Crystal record: Rh2PdGa (I4/mmm)

Rh2PdGa was built from Rh2PdSn (I4/mmm) by replacing Sn by Ga.

How was it computed?
Structure relaxed by r2SCAN in our DFT code. Relaxed separately: PBEsol (our DFT code).

Computing times, on virtual CPUs of a shared AMD EPYC server
Method | k-points | One run
r2SCAN (our DFT code) | 14×14×14 | 67 s on 1 CPU
PBEsol (our DFT code) | 14×14×14 | 44 s on 1 CPU
OFR2 (VASP) | 14×14×14 | not given
r2SCAN+D3(BJ) (our DFT code) | 14×14×14 | 38 s on 1 CPU
HSE06 (our DFT code) | 11×11×11 | 37 s on 8 CPUs
One run is the wall time to compute the 4-atom cell from scratch, at fixed geometry with those k-points, plus any analysis of its bands, orbitals and charges, which differs between methods.

The plasma energy is the unscreened one, from the bands' slopes on the Fermi surface, which was sampled on a fine grid of its own, and not on the k-mesh. It is not the plasmon's energy, which is shifted by transitions between bands. Among metals that have been measured, Drude fits to optical data mostly come within 10% of such values for simple and noble metals. They are up to about 40% lower for transition metals and their compounds, and lower still for strongly correlated ones. The mean over directions is a root mean square. The resistivity is only the part that phonons cause in a perfect, ordered crystal, by the Boltzmann equation with harmonic phonons and no thermal expansion. In tests, half of 74 compounds measured 1.1 to 2 times r2SCAN's value, or 1.2 to 2.1 times PBEsol's, in part from their defects. A quarter measured more, carbides often several times as much, and a few about a third less than was computed. With a mean free path under about 3 nm a real metal's resistivity begins to saturate. That is left out, and may be why PBEsol puts titanium's and vanadium's about 25% high. Vanadium's is 60% high in r2SCAN, which makes its coupling too strong. The mean over directions is the inverse of the mean conductivity, and is near a polycrystal's value.

Where are the atoms?
data_Rh2PdGa
_symmetry_space_group_name_H-M 'I4/mmm'
_symmetry_Int_Tables_number 139
_cell_length_a 3.946
_cell_length_b 3.946
_cell_length_c 7.225
_cell_angle_alpha 90
_cell_angle_beta 90
_cell_angle_gamma 90
loop_
_atom_site_label
_atom_site_fract_x
_atom_site_fract_y
_atom_site_fract_z
Rh1 0 0.5 0.25
Pd1 0 0 0
Ga1 0 0 0.5

What does the calculation predict?
Method | Formation energy (eV/atom) | Volume per atom (Å³) | Resistivity from phonons at 300 K (mean over directions), in μΩ cm | Drude plasma energy (mean over directions), in eV
r2SCAN | −0.289 | 14.06 | 53.2 | 4.16
PBEsol | −0.289 | 13.85 | 43.0 | 4.18

It has no band gap in r2SCAN, and the states at the Fermi level are mainly Rh d and Pd d. It has none in HSE06 either.

What is known of its stability?
At 0 K, r2SCAN finds no imaginary vibration in a supercell of 500 atoms.